Crystal record: SrNiPtSn2 (P4/nmm)

This crystal was derived from SrNiIrSn2 (P4/nmm) by replacing Ir by Pt.

VASP relaxed the cell in r2SCAN, with PBE PAW potentials (Ni, Sr_sv, Sn_d, Pt), a 450 eV cutoff, Gaussian smearing of 0.1 eV. A copy was also relaxed with PBEsol (VASP) and the machine-learned potential PET-OMat-S.

Computing times, on virtual CPUs of a shared AMD EPYC server
Method | k-points | One run
r2SCAN (VASP) | 7×7×3 | not given
r2SCAN (GPAW) | 7×7×3 | 13 min on 8 CPUs
PBEsol (VASP) | 7×7×3 | not given
OFR2 (VASP) | 7×7×3 | not given
PET-OMat-S | n/a | under 1 s on 1 CPU
PBEsol+DMFT (w2dynamics) | 8×8×4 | not given
One run is the wall time to compute the 10-atom cell from scratch, at fixed geometry with those k-points, plus any analysis of its bands, orbitals and charges, which differs between methods. DMFT's k-points and times are for primitive cells, which can have fewer atoms, and one run covers its bands and all the iterations of its loop.

A machine-learned potential finds that this structure, once disturbed, distorts and gains at least 12 meV per atom. The properties listed below are for a state with no moment on Ni. The density of states is a broadened average over interpolated bands, and can be 20% or more from the value at the Fermi level itself.

The crystal is tetragonal (P4/nmm). Its primitive cell in extended XYZ format, in Å:
10
Lattice="4.5706 0 0 0 4.5706 0 0 0 10.5853" pbc="T T T"
Ni 0 0 0
Ni 2.285 2.285 0
Sr 2.285 0 2.542
Sr 0 2.285 8.044
Sn 0 0 5.293
Sn 2.285 2.285 5.293
Sn 2.285 0 9.439
Sn 0 2.285 1.146
Pt 2.285 0 6.733
Pt 0 2.285 3.853

At 0 K, PET-OMat-S finds it unstable, with imaginary vibration at the zone centre (down to 40i cm⁻¹).

Formation energy (eV/atom): r2SCAN gives −0.648, PBEsol gives −0.633, PET-OMat-S gives −0.603
Volume per atom (Å³): r2SCAN gives 22.11, PBEsol gives 21.64, PET-OMat-S gives 22.60
Density of states at E_F (states/eV per atom): r2SCAN gives 0.53, PBEsol gives 0.55

It has no band gap in r2SCAN. Dynamical mean-field theory (PBEsol+DMFT in w2dynamics; U = 8.5 eV and J = 0.93 eV on Ni d) describes the paramagnet at 600 K. Such results depend on U and J. The paramagnet is a Fermi liquid. It has a mass enhancement of 1.1 and no large unscreened d moment.